Relaxed structures: Cu2HgBr3I

In Cu2HgBr3I, a fraction x of the Br atoms was replaced by Cl. Every composition used one cell of 7 atoms with 3 of these sites, and the atoms and the lattice relaxed.

Cu2HgBr2ClI (P1), relaxed in PBEsol:
7
Lattice="5.9275 -0.0942 0.0533 -0.2632 5.7824 -0.032 -2.6413 -2.7686 5.5836" pbc="T T T"
Hg 2.908 2.863 0.185
Br 1.091 4.413 1.336
I 4.473 1.148 1.637
Cu -0.116 2.974 2.895
Br 1.581 1.689 4.057
Cl -1.194 -1.495 4.188
Cu 3.321 -2.8 5.531

Cu2HgBr2ClI (P1), relaxed in r2SCAN:
7
Lattice="6.0182 -0.0964 0.0421 -0.2682 5.8538 -0.0383 -2.6925 -2.8087 5.6493" pbc="T T T"
Hg 2.954 2.91 0.206
Br 1.095 4.45 1.33
I 4.546 1.169 1.62
Cu -0.125 3.004 2.935
Br 1.584 1.69 4.103
Cl -1.212 -1.514 4.239
Cu 3.366 -2.834 5.567

Cu2HgBrCl2I (P1), relaxed in PBEsol:
7
Lattice="5.855 -0.151 0.0514 -0.3181 5.8024 0.015 -2.5827 -2.7064 5.4367" pbc="T T T"
Hg 2.832 2.835 0.234
Br 1.046 4.442 1.302
I 4.419 1.113 1.621
Cu -0.075 2.963 2.905
Cl -1.143 -1.454 4.033
Cl 1.494 1.776 4.039
Cu 2.928 2.991 5.339

Cu2HgBrCl2I (P1), relaxed in r2SCAN:
7
Lattice="5.9606 -0.1555 0.041 -0.326 5.8869 0.0006 -2.6384 -2.759 5.4663" pbc="T T T"
Hg 2.873 2.889 0.274
Br 1.05 4.498 1.283
I 4.508 1.14 1.585
Cu -0.078 2.994 2.932
Cl 1.504 1.762 4.042
Cl -1.161 -1.481 4.055
Cu 2.971 3.022 5.304

Cu2HgCl3I (P1), relaxed in PBEsol:
7
Lattice="5.7366 -0.1251 0.115 -0.2886 5.732 0.0574 -2.4798 -2.6428 5.3987" pbc="T T T"
Hg 2.83 2.802 0.249
Cl 1 4.304 1.25
I 4.32 1.114 1.756
Cu -0.02 3.004 2.851
Cl -1.08 -1.382 4.038
Cl 1.515 1.871 4.104
Cu 2.982 2.973 5.509

Cu2HgCl3I (P1), relaxed in r2SCAN:
7
Lattice="5.8074 -0.1316 0.1058 -0.2968 5.804 0.0359 -2.5185 -2.6954 5.4678" pbc="T T T"
Hg 2.868 2.848 0.258
Cl 1.004 4.347 1.24
I 4.37 1.128 1.736
Cu -0.027 3.036 2.877
Cl -1.099 -1.412 4.095
Cl 1.51 1.857 4.133
Cu 3.013 2.981 5.536
